Crystal record: AgMnTe2 (Cm)

This crystal was built from AgMnSe2 (R3m) by replacing Se by Te.

VASP relaxed the cell in r2SCAN, with PBE PAW potentials (Mn_pv, Ag, Te), a 500 eV cutoff, Gaussian smearing of 0.1 eV. A copy was also relaxed with PBEsol (GPAW).

Computing times, on virtual CPUs of a shared AMD EPYC server
Method | k-points | One run
r2SCAN (VASP) | 9×5×5 | not given
r2SCAN (GPAW) | 9×5×5 | 6 min on 8 CPUs
PBEsol (GPAW) | 9×5×5 | 2.8 min on 8 CPUs
rMS-RPBEl (VASP) | 9×5×5 | not given
HSE06 (VASP) | 5×3×3 | not given
PBEsol+DMFT (w2dynamics) | 10×10×4 | not given
One run is the wall time to compute the 8-atom cell from scratch, at fixed geometry with those k-points, plus any analysis of its bands, orbitals and charges, which differs between methods. DMFT's k-points and times are for primitive cells, which can have fewer atoms, and one run covers its bands and all the iterations of its loop.

r2SCAN tends to overstate a metal's moments. The formation energy's elemental references include antiferromagnetic fcc Mn. The density of states is a broadened average over interpolated bands, and can be 20% or more from the value at the Fermi level itself. Bulk AgMnTe2 was computed with one antiparallel order, which can lower its symmetry. At its relaxed geometry under PBEsol, the parallel order ends about 50 meV per magnetic atom higher, and no other order was tried. That test may not hold for r2SCAN, which finds much larger moments.

The crystal is monoclinic, Cm (No. 8), with a = 7.118 Å, b = 4.231 Å, c = 7.482 Å, β = 105.9°. Its sites are Mn 2a (0.851, 0, 0.552); Te 2a (0.592, 0, 0.778), 2a (0.127, 0, 0.357); Ag 2a (0.988, 0, 0.984).

The machine-learned potential MACE-MPA-0 relaxes the crystal into a higher symmetry, or very nearly so.

Method | Formation energy (eV/atom) | Volume per atom (Å³) | Density of states within 0.4 eV of E_F (states/eV per atom)
r2SCAN | −0.291 | 27.09 | 0.46
PBEsol | −0.022 | 24.89 | 0.53

It has no band gap in r2SCAN, and the states at the Fermi level are mainly Te p and Mn d. Dynamical mean-field theory (PBEsol+DMFT in w2dynamics; U = 6 eV and J = 0.76 eV on Mn d; a static U of 2 eV on Te p) describes the paramagnet at 600 K. Such results depend on U and J, and some true Mott insulators stay metals. The paramagnet is a bad metal, in which d electrons of Mn scatter too strongly to form quasiparticles, so it has no mass enhancement. It has unscreened d moments of up to 4.4 μB.